Relaxed structures: B2AsN

Biaxial strain was applied to B2AsN in the (001) plane. Positive strain is tensile. Indices refer to the conventional cell of the ordered crystal (P-4m2). The atoms and the rest of the lattice relaxed, so that the only stress is the imposed one.

B2AsN (P-4m2), relaxed in SG4 (VASP):
{"group": "P-4m2", "cell": {"a": 2.963, "c": 4.267}, "sites": [["As", "1b", 0.5, 0.5, 0], ["B", "2g", 0, 0.5, 0.3068], ["N", "1d", 0, 0, 0.5]]}

B2AsN (P-4m2), relaxed in r2SCAN+D3(BJ)-ATM (our DFT code):
{"group": "P-4m2", "cell": {"a": 2.981, "c": 4.266}, "sites": [["As", "1b", 0.5, 0.5, 0], ["B", "2g", 0, 0.5, 0.3018], ["N", "1d", 0, 0, 0.5]]}

B2AsN (P-4m2), relaxed in HISS (our DFT code):
{"group": "P-4m2", "cell": {"a": 2.96, "c": 4.245}, "sites": [["As", "1b", 0.5, 0.5, 0], ["B", "2g", 0, 0.5, 0.3032], ["N", "1d", 0, 0, 0.5]]}

B2AsN (P-4m2), +0.5% biaxial strain in the (001) plane, relaxed in HSE06 (our DFT code):
{"group": "P-4m2", "cell": {"a": 2.986, "c": 4.256}, "sites": [["As", "1b", 0.5, 0.5, 0], ["B", "2g", 0, 0.5, 0.3033], ["N", "1d", 0, 0, 0.5]]}

B2AsN (P-4m2), +0.5% biaxial strain in the (001) plane, relaxed in PBEsol (GPAW):
{"group": "P-4m2", "cell": {"a": 2.987, "c": 4.264}, "sites": [["As", "1b", 0.5, 0.5, 0], ["B", "2g", 0, 0.5, 0.3052], ["N", "1d", 0, 0, 0.5]]}

B2AsN (P-4m2), +0.5% biaxial strain in the (001) plane, relaxed in r2SCAN (our DFT code):
{"group": "P-4m2", "cell": {"a": 3.003, "c": 4.265}, "sites": [["As", "1b", 0.5, 0.5, 0], ["B", "2g", 0, 0.5, 0.301], ["N", "1d", 0, 0, 0.5]]}

B2AsN (P-4m2), +0.5% biaxial strain in the (001) plane, relaxed in LDA (VASP):
{"group": "P-4m2", "cell": {"a": 2.967, "c": 4.243}, "sites": [["As", "1b", 0.5, 0.5, 0], ["B", "2g", 0, 0.5, 0.3058], ["N", "1d", 0, 0, 0.5]]}

B2AsN (P-4m2), +0.5% biaxial strain in the (001) plane, relaxed in SG4 (VASP):
{"group": "P-4m2", "cell": {"a": 2.978, "c": 4.256}, "sites": [["As", "1b", 0.5, 0.5, 0], ["B", "2g", 0, 0.5, 0.3065], ["N", "1d", 0, 0, 0.5]]}

B2AsN (P-4m2), +0.5% biaxial strain in the (001) plane, relaxed in r2SCAN+D3(BJ)-ATM (our DFT code):
{"group": "P-4m2", "cell": {"a": 2.996, "c": 4.256}, "sites": [["As", "1b", 0.5, 0.5, 0], ["B", "2g", 0, 0.5, 0.3013], ["N", "1d", 0, 0, 0.5]]}

B2AsN (P-4m2), +0.5% biaxial strain in the (001) plane, relaxed in HISS (our DFT code):
{"group": "P-4m2", "cell": {"a": 2.974, "c": 4.236}, "sites": [["As", "1b", 0.5, 0.5, 0], ["B", "2g", 0, 0.5, 0.3029], ["N", "1d", 0, 0, 0.5]]}

B2AsN (P-4m2), +0.5% biaxial strain in the (001) plane, relaxed in rev-vdW-DF2 (CP2K):
{"group": "P-4m2", "cell": {"a": 3.014, "c": 4.291}, "sites": [["As", "1b", 0.5, 0.5, 0], ["B", "2g", 0, 0.5, 0.3022], ["N", "1d", 0, 0, 0.5]]}

B2AsN (P-4m2), +1% biaxial strain in the (001) plane, relaxed in HSE06 (our DFT code):
{"group": "P-4m2", "cell": {"a": 3.001, "c": 4.247}, "sites": [["As", "1b", 0.5, 0.5, 0], ["B", "2g", 0, 0.5, 0.3029], ["N", "1d", 0, 0, 0.5]]}

B2AsN (P-4m2), +1% biaxial strain in the (001) plane, relaxed in LDA (VASP):
{"group": "P-4m2", "cell": {"a": 2.982, "c": 4.233}, "sites": [["As", "1b", 0.5, 0.5, 0], ["B", "2g", 0, 0.5, 0.3054], ["N", "1d", 0, 0, 0.5]]}

B2AsN (P-4m2), +1% biaxial strain in the (001) plane, relaxed in SG4 (VASP):
{"group": "P-4m2", "cell": {"a": 2.993, "c": 4.246}, "sites": [["As", "1b", 0.5, 0.5, 0], ["B", "2g", 0, 0.5, 0.306], ["N", "1d", 0, 0, 0.5]]}

B2AsN (P-4m2), +1% biaxial strain in the (001) plane, relaxed in r2SCAN+D3(BJ)-ATM (our DFT code):
{"group": "P-4m2", "cell": {"a": 3.01, "c": 4.247}, "sites": [["As", "1b", 0.5, 0.5, 0], ["B", "2g", 0, 0.5, 0.3009], ["N", "1d", 0, 0, 0.5]]}

B2AsN (P-4m2), +1% biaxial strain in the (001) plane, relaxed in HISS (our DFT code):
{"group": "P-4m2", "cell": {"a": 2.989, "c": 4.227}, "sites": [["As", "1b", 0.5, 0.5, 0], ["B", "2g", 0, 0.5, 0.3025], ["N", "1d", 0, 0, 0.5]]}

B2AsN (P-4m2), +1% biaxial strain in the (001) plane, relaxed in rev-vdW-DF2 (CP2K):
{"group": "P-4m2", "cell": {"a": 3.029, "c": 4.282}, "sites": [["As", "1b", 0.5, 0.5, 0], ["B", "2g", 0, 0.5, 0.3017], ["N", "1d", 0, 0, 0.5]]}

B2AsN (P-4m2), +1.5% biaxial strain in the (001) plane, relaxed in HSE06 (our DFT code):
{"group": "P-4m2", "cell": {"a": 3.016, "c": 4.237}, "sites": [["As", "1b", 0.5, 0.5, 0], ["B", "2g", 0, 0.5, 0.3025], ["N", "1d", 0, 0, 0.5]]}

B2AsN (P-4m2), +1.5% biaxial strain in the (001) plane, relaxed in PBEsol (GPAW):
{"group": "P-4m2", "cell": {"a": 3.016, "c": 4.244}, "sites": [["As", "1b", 0.5, 0.5, 0], ["B", "2g", 0, 0.5, 0.3044], ["N", "1d", 0, 0, 0.5]]}

B2AsN (P-4m2), +1.5% biaxial strain in the (001) plane, relaxed in r2SCAN (our DFT code):
{"group": "P-4m2", "cell": {"a": 3.033, "c": 4.247}, "sites": [["As", "1b", 0.5, 0.5, 0], ["B", "2g", 0, 0.5, 0.3002], ["N", "1d", 0, 0, 0.5]]}

B2AsN (P-4m2), +1.5% biaxial strain in the (001) plane, relaxed in LDA (VASP):
{"group": "P-4m2", "cell": {"a": 2.997, "c": 4.223}, "sites": [["As", "1b", 0.5, 0.5, 0], ["B", "2g", 0, 0.5, 0.305], ["N", "1d", 0, 0, 0.5]]}

B2AsN (P-4m2), +1.5% biaxial strain in the (001) plane, relaxed in SG4 (VASP):
{"group": "P-4m2", "cell": {"a": 3.008, "c": 4.235}, "sites": [["As", "1b", 0.5, 0.5, 0], ["B", "2g", 0, 0.5, 0.3056], ["N", "1d", 0, 0, 0.5]]}

B2AsN (P-4m2), +1.5% biaxial strain in the (001) plane, relaxed in r2SCAN+D3(BJ)-ATM (our DFT code):
{"group": "P-4m2", "cell": {"a": 3.025, "c": 4.238}, "sites": [["As", "1b", 0.5, 0.5, 0], ["B", "2g", 0, 0.5, 0.3005], ["N", "1d", 0, 0, 0.5]]}

B2AsN (P-4m2), +1.5% biaxial strain in the (001) plane, relaxed in HISS (our DFT code):
{"group": "P-4m2", "cell": {"a": 3.004, "c": 4.218}, "sites": [["As", "1b", 0.5, 0.5, 0], ["B", "2g", 0, 0.5, 0.3021], ["N", "1d", 0, 0, 0.5]]}

B2AsN (P-4m2), +1.5% biaxial strain in the (001) plane, relaxed in rev-vdW-DF2 (CP2K):
{"group": "P-4m2", "cell": {"a": 3.044, "c": 4.272}, "sites": [["As", "1b", 0.5, 0.5, 0], ["B", "2g", 0, 0.5, 0.3013], ["N", "1d", 0, 0, 0.5]]}

B2AsN (P-4m2), +1.5% biaxial strain in the (001) plane, other dimensions held, relaxed in HSE06 (our DFT code):
{"group": "P-4m2", "cell": {"a": 3.016, "c": 4.267}, "sites": [["As", "1b", 0.5, 0.5, 0], ["B", "2g", 0, 0.5, 0.3023], ["N", "1d", 0, 0, 0.5]]}

B2AsN (P-4m2), +1.5% biaxial strain in the (001) plane, other dimensions held, relaxed in PBEsol (GPAW):
{"group": "P-4m2", "cell": {"a": 3.016, "c": 4.275}, "sites": [["As", "1b", 0.5, 0.5, 0], ["B", "2g", 0, 0.5, 0.3041], ["N", "1d", 0, 0, 0.5]]}

B2AsN (P-4m2), +1.5% biaxial strain in the (001) plane, other dimensions held, relaxed in r2SCAN (our DFT code):
{"group": "P-4m2", "cell": {"a": 3.033, "c": 4.274}, "sites": [["As", "1b", 0.5, 0.5, 0], ["B", "2g", 0, 0.5, 0.3], ["N", "1d", 0, 0, 0.5]]}

B2AsN (P-4m2), +1.5% biaxial strain in the (001) plane, other dimensions held, relaxed in LDA (VASP):
{"group": "P-4m2", "cell": {"a": 2.997, "c": 4.254}, "sites": [["As", "1b", 0.5, 0.5, 0], ["B", "2g", 0, 0.5, 0.3048], ["N", "1d", 0, 0, 0.5]]}

B2AsN (P-4m2), +1.5% biaxial strain in the (001) plane, other dimensions held, relaxed in SG4 (VASP):
{"group": "P-4m2", "cell": {"a": 3.008, "c": 4.268}, "sites": [["As", "1b", 0.5, 0.5, 0], ["B", "2g", 0, 0.5, 0.3052], ["N", "1d", 0, 0, 0.5]]}

B2AsN (P-4m2), +1.5% biaxial strain in the (001) plane, other dimensions held, relaxed in r2SCAN+D3(BJ)-ATM (our DFT code):
{"group": "P-4m2", "cell": {"a": 3.025, "c": 4.266}, "sites": [["As", "1b", 0.5, 0.5, 0], ["B", "2g", 0, 0.5, 0.3002], ["N", "1d", 0, 0, 0.5]]}

B2AsN (P-4m2), +1.5% biaxial strain in the (001) plane, other dimensions held, relaxed in HISS (our DFT code):
{"group": "P-4m2", "cell": {"a": 3.004, "c": 4.245}, "sites": [["As", "1b", 0.5, 0.5, 0], ["B", "2g", 0, 0.5, 0.3019], ["N", "1d", 0, 0, 0.5]]}

B2AsN (P-4m2), +1.5% biaxial strain in the (001) plane, other dimensions held, relaxed in rev-vdW-DF2 (CP2K):
{"group": "P-4m2", "cell": {"a": 3.044, "c": 4.3}, "sites": [["As", "1b", 0.5, 0.5, 0], ["B", "2g", 0, 0.5, 0.3011], ["N", "1d", 0, 0, 0.5]]}
